Relaxed structures: BaI2

Films of BaI2 with (001) faces were cut to different thicknesses. Each has the bulk's composition, and bare surfaces. The in-plane lattice was held at the bulk's, and all atoms relaxed.

BaI2 (Pnma), relaxed in PBEsol (GPAW):
{"group": "Pnma", "cell": {"a": 8.785, "b": 5.244, "c": 10.606}, "sites": [["Ba", "4c", 0.2479, 0.25, 0.8803], ["I", "4c", 0.0267, 0.25, 0.1677], ["I", "4c", 0.1432, 0.25, 0.57]]}

The (001) surface of BaI2 (Pnma), 5.3 Å film, relaxed in PBEsol (GPAW):
6
Lattice="8.7852 0 0 0 5.2454 0 0 0 16.5456" pbc="T T F"
I 5.159 1.311 6.556
I 0.767 3.934 6.556
Ba 2.196 1.311 8.273
Ba 6.589 3.934 8.273
I 8.018 1.311 9.99
I 3.626 3.934 9.99

The (001) surface of BaI2 (Pnma), 10.6 Å film, relaxed in PBEsol (GPAW):
12
Lattice="8.7852 0 0 0 5.2454 0 0 0 21.8317" pbc="T T F"
I 5.166 1.311 5.745
I 0.761 3.934 5.738
Ba 2.196 1.311 7.45
Ba 6.59 3.934 7.467
I 8.024 1.311 9.175
I 3.618 3.934 9.168
I 3.631 1.311 12.657
I 8.011 3.934 12.664
Ba 6.589 1.311 14.382
Ba 2.198 3.934 14.364
I 0.773 1.311 16.087
I 5.154 3.934 16.094

The (001) surface of BaI2 (Pnma), 15.9 Å film, relaxed in PBEsol (GPAW):
18
Lattice="8.7852 0 0 0 5.2454 0 0 0 27.1179" pbc="T T F"
I 6.074 1.311 5.137
I 1.649 3.934 5.118
Ba 3.095 1.311 6.823
Ba 7.491 3.934 6.869
I 4.513 3.934 8.543
I 0.154 1.311 8.562
I 3.63 1.311 11.841
I 7.998 3.934 11.85
Ba 2.197 3.934 13.542
Ba 6.588 1.311 13.576
I 0.787 1.311 15.268
I 5.155 3.934 15.277
I 4.272 1.311 18.575
I 8.631 3.934 18.555
Ba 1.294 1.311 20.249
Ba 5.69 3.934 20.295
I 7.136 1.311 22
I 2.711 3.934 21.981

The (001) surface of BaI2 (Pnma), 21.1 Å film, relaxed in PBEsol (GPAW):
24
Lattice="8.7852 0 0 0 5.2454 0 0 0 32.404" pbc="T T F"
I 0.288 3.934 6.329
I 5.733 1.311 7.054
Ba 2.28 1.311 7.286
I 3.35 3.934 9.143
Ba 6.795 3.934 9.106
I 0.236 1.311 10.015
I 4.368 1.311 11.915
Ba 2.1 3.934 12.395
I 7.34 3.934 12.593
I 1.048 1.311 14.343
Ba 6.391 1.311 14.748
I 3.998 3.934 15.383
I 8.39 3.934 17.021
Ba 1.999 1.311 17.656
I 5.441 1.311 18.061
I 2.947 3.934 19.811
Ba 6.492 3.934 20.009
I 8.761 1.311 20.489
I 4.628 1.311 22.389
Ba 2.403 3.934 23.298
I 7.742 3.934 23.261
Ba 6.672 1.311 25.118
I 1.34 1.311 25.35
I 4.681 3.934 26.075
